Relaxed structures: BaSiGe

In BaSiGe, a fraction x of the Si atoms was replaced by Sn. Every composition used one cell of 12 atoms with 4 of these sites, and the atoms and the lattice relaxed.

BaSiGe (P2/c), relaxed in r2SCAN (VASP):
{"group": "P2/c", "cell": {"a": 5.382, "b": 8.305, "c": 7.173, "beta": 90.12}, "sites": [["Ba", "2e", 0, 0.1287, 0.25], ["Ba", "2e", 0, 0.3791, 0.75], ["Ge", "4g", 0.4155, 0.129, 0.9185], ["Si", "4g", 0.4327, 0.3792, 0.4146]]}

BaSiGe (P2/c), relaxed in PBEsol (GPAW):
{"group": "P2/c", "cell": {"a": 5.254, "b": 8.287, "c": 7.164, "beta": 90.11}, "sites": [["Ba", "2e", 0, 0.1296, 0.25], ["Ba", "2e", 0, 0.3799, 0.75], ["Ge", "4g", 0.4153, 0.1287, 0.9184], ["Si", "4g", 0.4356, 0.3791, 0.4146]]}

Ba4SnSi3Ge4 (P1), relaxed in PBEsol (GPAW):
12
Lattice="5.2977 0.0045 0.0058 0.0059 7.3052 0.0079 0.0093 0.0091 8.45" pbc="T T T"
Ge 2.129 6.149 2.022
Ba 0.083 3.618 2.094
Ge 3.109 1.227 2.15
Ba 0.038 0.032 4.268
Si 2.248 2.319 4.268
Sn 3.049 4.868 4.251
Si 3.005 1.205 6.317
Ba 0.073 3.63 6.365
Si 2.24 6.178 6.44
Ba 5.243 0.054 8.414
Ge 2.254 2.43 8.424
Ge 3.117 4.907 8.432

Ba2SnSiGe2 (Pc), relaxed in PBEsol (GPAW):
{"group": "Pc", "cell": {"a": 5.346, "b": 8.603, "c": 7.439, "beta": 90.08}, "sites": [["Ba", "2a", 0.0017, 0.1217, 0.4983], ["Ba", "2a", 0.0207, 0.3718, 0.0019], ["Ge", "2a", 0.4114, 0.1142, 0.1605], ["Ge", "2a", 0.5863, 0.1283, 0.8307], ["Si", "2a", 0.4036, 0.3625, 0.6734], ["Sn", "2a", 0.5763, 0.3787, 0.3353]]}

Ba4Sn3SiGe4 (P1), relaxed in PBEsol (GPAW):
12
Lattice="5.3579 0.0151 0.0011 0.0209 7.5721 0.0061 0.0023 0.007 8.7851" pbc="T T T"
Ba 0.101 7.546 0.036
Ge 2.187 2.574 0.101
Ge 3.216 1.222 2.084
Ba 5.292 3.851 2.118
Ge 2.229 6.359 2.107
Sn 2.184 2.495 4.281
Sn 3.15 5.173 4.444
Ba 0.102 7.545 4.377
Sn 3.135 1.202 6.685
Ba 0.059 3.803 6.668
Si 2.174 6.265 6.709
Ge 3.119 5.085 8.757

BaSnGe (P2/c), relaxed in r2SCAN (VASP):
{"group": "P2/c", "cell": {"a": 5.512, "b": 8.984, "c": 7.751, "beta": 90.47}, "sites": [["Ba", "2e", 0, 0.1145, 0.25], ["Ba", "2e", 0, 0.3661, 0.75], ["Ge", "4g", 0.4091, 0.1132, 0.9113], ["Sn", "4g", 0.4031, 0.3637, 0.4227]]}

BaSnGe (P2/c), relaxed in PBEsol (GPAW):
{"group": "P2/c", "cell": {"a": 5.363, "b": 8.958, "c": 7.716, "beta": 90.52}, "sites": [["Ba", "2e", 0, 0.1147, 0.25], ["Ba", "2e", 0, 0.366, 0.75], ["Ge", "4g", 0.4095, 0.1137, 0.9114], ["Sn", "4g", 0.4033, 0.3641, 0.4227]]}
